Magnetic moments of K2CoP2O7 (P-421m)

The starting structure is that of K2CuP2O7 (P21212), with Cu replaced by Co.

VASP relaxed the atoms and the lattice in PBE+U, with PBE PAW potentials (O, P, K_sv, Co), a 520 eV cutoff, Gaussian smearing of 0.05 eV, U = 3.32 eV on Co d and 3×3×4 k-points along the computed cell's own vectors. r2SCAN was run once at that geometry, with no U, from the same starting spins. The spins are collinear and spin–orbit coupling is left out, so no moment has an orbital part. An atom's moment is the part within a sphere round it, so the atoms' moments needn't add up to the cell's. In a test, such moments on V to Ni lay typically 0.2 to 0.4 μB from measured ordered moments. In a test, a search of spin orders like the one below ended with antiparallel spins for three in four known antiferromagnets, and with parallel ones for seven in eight ferromagnets.

Computing times, on virtual CPUs of a shared Intel Xeon server
Method | k-points | Work | Runs | Total CPU time
PBE+U (VASP) | 3×3×4 | 1 cell of 24 atoms, relaxed | 4 | 53 min
r2SCAN (VASP) | 3×3×4 | 1 cell of 24 atoms, fixed geometry | 1 | 43 min
A total includes any relaxation, mostly from another method's geometry, and further runs for band edges, spin states, other properties or references, whose cells and meshes can differ.

The PBE+U formation energy is against the pure elements, each relaxed by the same method but with no U on Co. It includes the fitted corrections of Wang et al. (2021) that the Materials Project uses: −0.687 eV for each O and −1.638 eV for each Co. In a test on known compounds, such values lay typically 0.05 eV per atom from measured enthalpies, and over 0.18 in one case of ten. It doesn't show whether the crystal is stable against other compounds.

The crystal is tetragonal (P-421m). Its 24-atom cell in extended XYZ format, in Å:
24
Lattice="8.0468 0 0 0 8.0468 0 0 0 5.7114" pbc="T T T"
O 0 4.023 3.672
O 4.023 0 2.039
O 5.647 3.399 3.821
O 1.623 0.625 1.89
O 2.4 4.648 3.821
O 6.424 7.422 1.89
O 3.399 2.4 1.89
O 7.422 1.623 3.821
O 4.648 5.647 1.89
O 0.625 6.424 3.821
O 1.119 5.142 1.618
O 5.142 6.928 4.093
O 6.928 2.905 1.618
O 2.905 1.119 4.093
P 1.096 5.119 3.126
P 5.119 6.951 2.585
P 6.951 2.928 3.126
P 2.928 1.096 2.585
K 6.719 5.352 0.062
K 2.695 6.719 5.649
K 1.328 2.695 0.062
K 5.352 1.328 5.649
Co 4.023 4.023 2.856
Co 0 0 2.856

Spin moments in μB, in the same order of atoms:
PBE+U: 0.00 0.00 0.03 −0.03 0.03 −0.03 0.03 −0.03 0.03 −0.03 0.00 0.00 0.00 0.00 0.00 0.00 0.00 0.00 0.00 0.00 0.00 0.00 2.73 −2.73
r2SCAN: 0.00 0.00 0.04 −0.04 0.04 −0.04 0.04 −0.04 0.04 −0.04 0.00 0.00 0.00 0.00 0.00 0.00 0.00 0.00 0.00 0.00 0.00 0.00 2.69 −2.69

Property | Method and value
Net spin moment of the 24-atom cell | PBE+U gives 0.00 μB, r2SCAN gives 0.00 μB
Formation energy | PBE+U gives −2.526 eV/atom
Volume | PBE+U gives 15.41 Å³ per atom

In PBE+U the state given has antiparallel spins that cancel, and a gap at the computed k-points. Its spins started with sizes of 4 μB on Co. The crystal was first relaxed from a start with parallel spins, and one other pattern of signs was then tried at that geometry. That lay 5 meV per atom of Co below the first state, so it was relaxed in its turn and is the one given. The first had parallel spins, with a net moment of 6.00 μB for this cell. So small a difference leaves the true order open. The relaxation kept the symmetry of the atoms and their starting spins. Any distortions of under 0.02 Å were then averaged out. The crystal started in the space group P21212 and ended in P-421m. That change may belong to this one state at 0 K, and need not be seen in a sample.